Monoclinic PbNCSCl from first principles

This crystal was modelled from BaNCSCl (P21/m) by replacing Ba by Pb.

Method
Structure relaxed by rev-vdW-DF2 in the program Quantum ESPRESSO. Also run on that structure: the hybrid HSE06 (VASP), LAK (VASP) and LDA (GPAW).

Computing times, on virtual CPUs of a shared server
Method | k-points | One run
rev-vdW-DF2 (Quantum ESPRESSO) | 4×6×3 | 2.2 min on 8 CPUs
LDA (GPAW) | 4×6×3 | not given
LAK (VASP) | 4×6×3 | not given
HSE06 (VASP) | 3×3×2 | not given
One run is the wall time to compute the 10-atom cell from scratch, at fixed geometry with those k-points, plus any analysis of its bands, orbitals and charges, which differs between methods.

The HSE06 k-mesh misses a band edge, which was reached by a step of 0.38 eV along the rev-vdW-DF2 bands. Spin-orbit coupling is left out of the properties listed below, though the crystal holds Pb. The formation energy's elemental references include diamond-cubic C and the S8 molecule.

Structure
The crystal is monoclinic (P21/m). Its primitive cell in fractional coordinates:
a, b, c = 5.726, 4.2, 8.741 Å; α, β, γ = 90°, 100.26°, 90°
C 0.3973 0.25 0.8405
C 0.6027 0.75 0.1595
N 0.5898 0.25 0.8071
N 0.4102 0.75 0.1929
S 0.8651 0.75 0.1107
S 0.1349 0.25 0.8893
Cl 0.7438 0.25 0.4528
Cl 0.2562 0.75 0.5472
Pb 0.8037 0.75 0.6929
Pb 0.1963 0.25 0.3071

Pb has 4 Cl at 2.95 to 3.17, 2 N at 2.71 and 2 S at 3.13 Å.

Properties
Property | Method and value
Band gap (eV) | rev-vdW-DF2 gives 2.76, HSE06 gives 3.73, LAK gives 3.37, LDA gives 2.62
Formation energy (eV/atom) | rev-vdW-DF2 gives −0.388
Volume per atom (Å³) | rev-vdW-DF2 gives 20.68
Harmonic-mean electron mass (m_e) | LDA gives 0.882

In rev-vdW-DF2 the gap is indirect; the valence edge is mainly S p and N p; the conduction edge is mainly Pb p and C p.